Crystal record: Cs2AgInCl2F4 (I4/mmm)

Cs2AgInCl2F4 was modelled from Cs2AgInCl6 (Fm-3m) by replacing 66.7% of the Cl by F in an ordered pattern.

The geometry is from r2SCAN (VASP, 520 eV cutoff) under symmetry constraints. Single-point runs followed with the hybrid HSE06@PBE (GPAW). Values from PBEsol (VASP) follow a separate relaxation.

Computing times, on virtual CPUs of a shared Intel Xeon server
Method | k-points | One run
r2SCAN (VASP) | 4×4×4 | not given
r2SCAN (GPAW) | 4×4×4 | 2.4 min on 8 CPUs
PBEsol (VASP) | 4×4×4 | not given
r2SCAN+D3(BJ) (VASP) | 4×4×4 | not given
HSE06@PBE (GPAW) | 2×2×2 | 90 s on 2 CPUs
One run is the wall time to compute the 10-atom cell from scratch, at fixed geometry with those k-points, plus any analysis of its bands, orbitals and charges, which differs between methods.

A machine-learned potential finds that this structure, once disturbed, distorts and gains at least 20 meV per atom.

Property | r2SCAN | HSE06@PBE | PBEsol
Band gap (eV) | 2.64 | 3.71 | 2.04
Formation energy (eV/atom) | −2.271 | n/a | −2.029
Volume per atom (Å³) | 23.01 | n/a | 22.57
Harmonic-mean electron mass (m_e) | 0.451 | n/a | 0.452
Harmonic-mean hole mass (m_e) | 1.24 | n/a | 1.26

In r2SCAN the gap is direct; the valence edge is mainly Ag d; the conduction edge is mainly In s and Ag s.

At 0 K, the machine-learned potential PET-MAD-S 1.6 finds it unstable, with imaginary vibration at the zone centre (down to 30i cm⁻¹).

{"space_group": "I4/mmm (No. 139)", "abc_angstrom": [6.788, 6.788, 9.987], "angles": [90, 90, 90], "sites": [["Cl", "4e", 0, 0, 0.2557], ["F", "8h", 0.2167, 0.2167, 0], ["Ag", "2b", 0, 0, 0.5], ["In", "2a", 0, 0, 0], ["Cs", "4d", 0, 0.5, 0.25]]}

Cs has 4 Cl at 3.39 Å; In has 2 Cl at 2.55 and 4 F at 2.08 Å.